Computed properties of W3Hf2Ta3C8 (P2/m)

W3Hf2Ta3C8 was built from Cr3Hf2Ta3C8 (P2/m; itself made from TaC by substitution) by replacing Cr by W.

PBEsol: plane-wave DFT, gave the structure
HSE06: hybrid DFT, at the PBEsol geometry
MACE-MPA-0: machine-learned potential, relaxed for itself

Computing times, on virtual CPUs of a shared AMD EPYC server
Method | k-points | One run
PBEsol | 6×10×3 | 72 s on 1 CPU
r2SCAN | 6×10×3 | 74 s on 1 CPU
HSE06 | 6×10×3 | 3 min on 8 CPUs
HSE12s | 6×10×3 | 2.1 min on 8 CPUs
MACE-MPA-0 | n/a | under 1 s on 1 CPU
One run is the wall time to compute the 16-atom cell from scratch, at fixed geometry with those k-points, plus any analysis of its bands, orbitals and charges, which differs between methods.

A machine-learned potential finds that this structure, once disturbed, distorts and gains at least 7 meV per atom. The formation energy's elemental references include diamond-cubic C. HSE06 tends to make a metal's bands too wide and its moments too large, so a GGA is often nearer to measurement. The density of states is a broadened average over interpolated bands, and can be 20% or more from the value at the Fermi level itself.

The crystal is monoclinic (P2/m). Its primitive cell in extended XYZ format, in Å:
16
Lattice="-0.9681 0 -5.3544 0 3.1369 0 10.3843 0 -0.0284" pbc="T T T"
C 0.417 0 -4.711
C 8.999 0 -0.671
C 6.067 0 -2.036
C 3.35 0 -3.347
C 0.934 1.568 -1.985
C 8.482 1.568 -3.397
C 5.602 1.568 -4.674
C 3.814 1.568 -0.709
W 5.192 0 -0.014
W 0 1.568 0
W 4.708 1.568 -2.691
Hf 1.885 1.568 -4.029
Hf 7.531 1.568 -1.354
Ta 2.356 0 -1.344
Ta -0.484 0 -2.677
Ta 7.061 0 -4.039

Property | Method and value
Formation energy (eV/atom) | PBEsol gives −0.496, MACE-MPA-0 gives −0.484
Volume per atom (Å³) | PBEsol gives 10.91, MACE-MPA-0 gives 11.12
Bulk modulus (GPa) | MACE-MPA-0 gives 362
Density of states within 0.4 eV of E_F (states/eV per atom) | PBEsol gives 0.31, HSE06 gives 0.24
Shear modulus (GPa) | MACE-MPA-0 gives 189

It has no band gap in PBEsol, and the states at the Fermi level are mainly W d and Ta d. It has none in HSE06 or HSE12s either.

At 0 K, PBEsol finds it unstable, with imaginary vibration at the zone centre (down to 100i cm⁻¹).